Relaxed structures: Nb3TiO8

Biaxial strain was applied to Nb3TiO8 in the (001) plane. Positive strain is tensile. Indices refer to the conventional cell of the ordered crystal (C2/m). On the tetragonal axes of the simpler crystal in which Ti and Nb aren't told apart, (001) is of the type {100}. The atoms and the rest of the lattice relaxed, so that the only stress is the imposed one.

Nb3TiO8 (C2/m), -1.5% biaxial strain in the (001) plane, spin-polarized, relaxed in PBE (VASP):
{"group": "C2/m", "cell": {"a": 9.569, "b": 5.865, "c": 4.943, "beta": 90.76}, "sites": [["Nb", "2a", 0, 0, 0], ["Nb", "4f", 0.25, 0.25, 0.5], ["O", "4i", 0.142, 0, 0.701], ["O", "4i", 0.1433, 0.5, 0.7033], ["O", "8j", 0.1044, 0.2514, 0.1968], ["Ti", "2b", 0, 0.5, 0]]}

Nb3TiO8 (C2/m), -3% biaxial strain in the (001) plane, spin-polarized, relaxed in PBE (VASP):
{"group": "C2/m", "cell": {"a": 9.423, "b": 5.776, "c": 5.027, "beta": 90.74}, "sites": [["Nb", "2a", 0, 0, 0], ["Nb", "4f", 0.25, 0.25, 0.5], ["O", "4i", 0.1369, 0, 0.6953], ["O", "4i", 0.1386, 0.5, 0.6986], ["O", "8j", 0.1092, 0.2517, 0.1917], ["Ti", "2b", 0, 0.5, 0]]}

Nb3TiO8 (C2/m), -4.5% biaxial strain in the (001) plane, relaxed in PBE (VASP):
{"group": "C2/m", "cell": {"a": 9.277, "b": 5.686, "c": 5.102, "beta": 90.72}, "sites": [["Nb", "2a", 0, 0, 0], ["Nb", "4f", 0.25, 0.25, 0.5], ["O", "4i", 0.1316, 0, 0.69], ["O", "4i", 0.1338, 0.5, 0.6941], ["O", "8j", 0.1142, 0.252, 0.1867], ["Ti", "2b", 0, 0.5, 0]]}

Nb3TiO8 (C2/m), -4.5% biaxial strain in the (001) plane, other dimensions held, relaxed in PBE (VASP):
{"group": "C2/m", "cell": {"a": 9.277, "b": 5.686, "c": 4.853, "beta": 90.71}, "sites": [["Nb", "2a", 0, 0, 0], ["Nb", "4f", 0.25, 0.25, 0.5], ["O", "4i", 0.1251, 0, 0.6762], ["O", "4i", 0.1288, 0.5, 0.686], ["O", "8j", 0.1194, 0.2532, 0.1749], ["Ti", "2b", 0, 0.5, 0]]}
